Crystal record: Cu8Zn4Al7Ga (Fmm2)

This crystal was built from Cu2ZnAl2 (Pmmn) by replacing 12.5% of the Al by Ga in an ordered pattern.

How was it computed?
We optimised the atoms and lattice with plane-wave r2SCAN in VASP, keeping the symmetry. For comparison we relaxed it with the machine-learned potential SevenNet-l3i5.

Computing times, on virtual CPUs of a shared Intel Xeon server
Method | k-points | One run
r2SCAN (VASP) | 5×5×5 | not given
r2SCAN (GPAW) | 5×5×5 | 76 min on 8 CPUs
SevenNet-l3i5 | n/a | 1.8 s on 1 CPU
One run is the wall time to compute the 20-atom cell from scratch, at fixed geometry with those k-points, plus any analysis of its bands, orbitals and charges, which differs between methods.

The density of states is a broadened average over interpolated bands, and can be 20% or more from the value at the Fermi level itself.

Where are the atoms?
The crystal is orthorhombic (Fmm2). Its primitive cell in extended XYZ format, in Å:
20
Lattice="-4.0783 4.0845 0 4.0783 4.0845 0 0 -4.0845 -8.6344" pbc="T T T"
Ga 0 -2.042 -4.328
Al 0 2.042 -4.341
Al 2.039 4.085 -4.296
Al -2.039 4.085 -4.296
Al 0 6.127 -1.544
Al 0 2.042 -1.537
Al -2.039 0 -7.098
Al 2.039 0 -7.098
Cu 0 4.085 -8.566
Cu 0 -0.001 -8.566
Cu -2.044 2.042 -0.069
Cu 2.044 2.042 -0.069
Cu 0 4.082 -5.725
Cu 0 0.003 -5.725
Cu -2.028 2.042 -2.907
Cu 2.028 2.042 -2.907
Zn 0 -2.042 -7.101
Zn 0 2.042 -7.1
Zn 2.039 4.085 -1.535
Zn -2.039 4.085 -1.535

What does the calculation predict?
Method | Formation energy (eV/atom) | Volume per atom (Å³) | Bulk modulus (GPa) | Density of states within 0.4 eV of E_F (states/eV per atom)
r2SCAN | −0.163 | 14.38 | n/a | 0.25
SevenNet-l3i5 | −0.168 | 14.81 | 103 | n/a

It has no band gap in r2SCAN.

What is known of its stability?
At 0 K, SevenNet-l3i5 finds no imaginary vibration in a supercell of 80 atoms.